Relaxed structures: Ti2TaNbN4

Shear strain was applied to Ti2TaNbN4 between [001] and [010]. The strain is the decrease of the right angle between them, in hundredths of a radian. Indices refer to the conventional cell of the ordered crystal (P2/m). On the hexagonal axes of the simpler crystal in which Nb and Ta aren't told apart, [010] is of the type <11-20>. Only the atoms relaxed in the strained cells.

Ti2TaNbN4 (P2/m), unstable to distortion according to a learned potential, relaxed in r2SCAN+rVV10 (VASP):
{"group": "P2/m", "cell": {"a": 5.284, "b": 3.044, "c": 5.343, "beta": 109.2}, "sites": [["N", "2m", 0.2483, 0, 0.2624], ["N", "2n", 0.2386, 0.5, 0.7334], ["Nb", "1d", 0.5, 0, 0], ["Ta", "1b", 0, 0.5, 0], ["Ti", "1c", 0, 0, 0.5], ["Ti", "1h", 0.5, 0.5, 0.5]]}

Ti2TaNbN4 (P2/m), +1.2% shear strain between [001] and [010], relaxed in PBE (VASP):
{"group": "P-1", "cell": {"a": 3.055, "b": 5.302, "c": 5.341, "alpha": 70.71, "beta": 89.31, "gamma": 89.77}, "sites": [["N", "2i", 0.0002, 0.2501, 0.7396], ["N", "2i", 0.4999, 0.2425, 0.2625], ["Nb", "1c", 0, 0.5, 0], ["Ta", "1d", 0.5, 0, 0], ["Ti", "1b", 0, 0, 0.5], ["Ti", "1h", 0.5, 0.5, 0.5]]}

Ti2TaNbN4 (P2/m), +2.4% shear strain between [001] and [010], relaxed in PBE (VASP):
{"group": "P-1", "cell": {"a": 3.056, "b": 5.302, "c": 5.342, "alpha": 70.71, "beta": 88.62, "gamma": 89.54}, "sites": [["N", "2i", 0.0004, 0.2501, 0.7396], ["N", "2i", 0.4998, 0.2425, 0.2625], ["Nb", "1c", 0, 0.5, 0], ["Ta", "1d", 0.5, 0, 0], ["Ti", "1b", 0, 0, 0.5], ["Ti", "1h", 0.5, 0.5, 0.5]]}

Ti2TaNbN4 (P2/m), +3.6% shear strain between [001] and [010], relaxed in PBE (VASP):
{"group": "P-1", "cell": {"a": 3.056, "b": 5.302, "c": 5.342, "alpha": 70.71, "beta": 87.94, "gamma": 89.32}, "sites": [["N", "2i", 0.0007, 0.2501, 0.7396], ["N", "2i", 0.4996, 0.2425, 0.2625], ["Nb", "1c", 0, 0.5, 0], ["Ta", "1d", 0.5, 0, 0], ["Ti", "1b", 0, 0, 0.5], ["Ti", "1h", 0.5, 0.5, 0.5]]}

Ti2TaNbN4 (P2/m), +3.6% shear strain between [001] and [010], relaxed in r2SCAN+rVV10 (VASP):
{"group": "P-1", "cell": {"a": 3.044, "b": 5.284, "c": 5.344, "alpha": 70.8, "beta": 87.94, "gamma": 89.32}, "sites": [["N", "2i", 0.0001, 0.7517, 0.2624], ["N", "2i", 0.5, 0.7614, 0.7335], ["Nb", "1c", 0, 0.5, 0], ["Ta", "1d", 0.5, 0, 0], ["Ti", "1b", 0, 0, 0.5], ["Ti", "1h", 0.5, 0.5, 0.5]]}
